Computed properties of SrMgGa2Al (I-4m2)

SrMgGa2Al was derived from SrMgIn2Al (I-4m2) by replacing In by Ga.

Method
We optimised the atoms and lattice with plane-wave r2SCAN, keeping the symmetry. For comparison we relaxed it with PBEsol.

Computing times, on virtual CPUs of a shared AMD EPYC server
Method | k-points | One run
r2SCAN | 8×8×8 | 37 s on 1 CPU
PBEsol | 8×8×8 | 32 s on 1 CPU
HSE06 | 7×7×7 | 59 s on 4 CPUs
HSE12 | 7×7×7 | 47 s on 4 CPUs
One run is the wall time to compute the 5-atom cell from scratch, at fixed geometry with those k-points, plus any analysis of its bands, orbitals and charges, which differs between methods.

The plasma energy is the unscreened one, from the bands' slopes on the Fermi surface, which was sampled on a fine grid of its own, and not on the k-mesh. It is not the plasmon's energy, which is shifted by transitions between bands. Among metals that have been measured, Drude fits to optical data mostly come within 10% of such values for simple and noble metals. They are up to about 40% lower for transition metals and their compounds, and lower still for strongly correlated ones. The mean over directions is a root mean square, and can be far from the value in any one direction: here the values in the basal plane and along c differ by a factor of up to 1.5. The resistivity is only the part that phonons cause in a perfect, ordered crystal, by the Boltzmann equation with harmonic phonons and no thermal expansion. In tests, half of 74 compounds measured 1.1 to 2 times r2SCAN's value, or 1.2 to 2.1 times PBEsol's, in part from their defects. A quarter measured more, carbides often several times as much, and a few about a third less than was computed. The mean over directions is the inverse of the mean conductivity, and is near a polycrystal's value.

Structure
The crystal is tetragonal (I-4m2). Its primitive cell in JSON:
{"lattice_angstrom": [[0.0, -4.397, 0.0], [-4.397, 0.0, 0.0], [2.1985, -2.1985, -5.7338]], "species": ["Mg", "Al", "Sr", "Ga", "Ga"], "fractional": [[0.25, 0.25, 0.5], [0.75, 0.75, 0.5], [0.0, 0.0, 0.0], [0.389, 0.611, 0.222], [0.611, 0.389, 0.778]]}

Properties
Property | r2SCAN | PBEsol
Formation energy (eV/atom) | −0.442 | −0.394
Volume per atom (Å³) | 22.17 | 21.75
Resistivity from phonons at 300 K (mean over directions), in μΩ cm | 14.2 | 15.8
Drude plasma energy (mean over directions), in eV | 4.36 | 4.38

It has no band gap in r2SCAN. It has none in HSE06 or HSE12 either.

Stability
At 0 K, r2SCAN finds no imaginary vibration in a supercell of 135 atoms.